Crystal record: RhPt2Ni5 (I4/mmm)

RhPt2Ni5 was derived from RhPt2Cu5 (I4/mmm) by replacing Cu by Ni.

We optimised the atoms and lattice with plane-wave r2SCAN in our DFT code, keeping the symmetry. We then ran the hybrid HSE06 (our DFT code) on the result. For comparison we relaxed it with PBEsol (our DFT code) and the machine-learned potential MACE-MPA-0.

Computing times, on virtual CPUs of a shared AMD EPYC server
Method | k-points | One run
r2SCAN (our DFT code) | 9×9×9 | 2.6 min on 1 CPU
r2SCAN (GPAW) | 9×9×9 | not given
PBEsol (our DFT code) | 9×9×9 | 72 s on 1 CPU
r2SCAN+rVV10 (our DFT code) | 9×9×9 | 85 s on 1 CPU
HSE06 (our DFT code) | 7×7×7 | 46 s on 12 CPUs
HISS (our DFT code) | 7×7×7 | 54 s on 12 CPUs
MACE-MPA-0 | n/a | under 1 s on 1 CPU
One run is the wall time to compute the 8-atom cell from scratch, at fixed geometry with those k-points, plus any analysis of its bands, orbitals and charges, which differs between methods.

r2SCAN tends to overstate a metal's moments. HSE06 tends to make a metal's bands too wide and its moments too large, so a GGA is often nearer to measurement. The density of states is a broadened average over interpolated bands, and can be 20% or more from the value at the Fermi level itself. The spins were started parallel, and another order may lie lower.

{"space_group": "I4/mmm (No. 139)", "abc_angstrom": [5.26, 5.26, 7.157], "angles": [90, 90, 90], "sites": [["Ni", "2b", 0, 0, 0.5], ["Ni", "8f", 0.25, 0.25, 0.25], ["Rh", "2a", 0, 0, 0], ["Pt", "4c", 0, 0.5, 0]]}

At 0 K, PBEsol finds no imaginary vibration at the zone centre.

Property | r2SCAN | HSE06 | PBEsol | MACE-MPA-0
Formation energy (eV/atom) | −0.065 | n/a | −0.031 | −0.038
Spin moment per atom (μB) | 0.72 | 0.83 | 0.50 | n/a
Volume per atom (Å³) | 12.37 | n/a | 12.09 | 12.71
Bulk modulus (GPa) | n/a | n/a | n/a | 220
Density of states within 0.4 eV of E_F (states/eV per atom) | 1.12 | 0.39 | 1.57 | n/a

It has no band gap in r2SCAN, and the states at the Fermi level are mainly Ni d. It has none in HSE06 or HISS either. Local-orbital PBEsol in the program CP2K has no result, as it didn't converge within the allowed steps.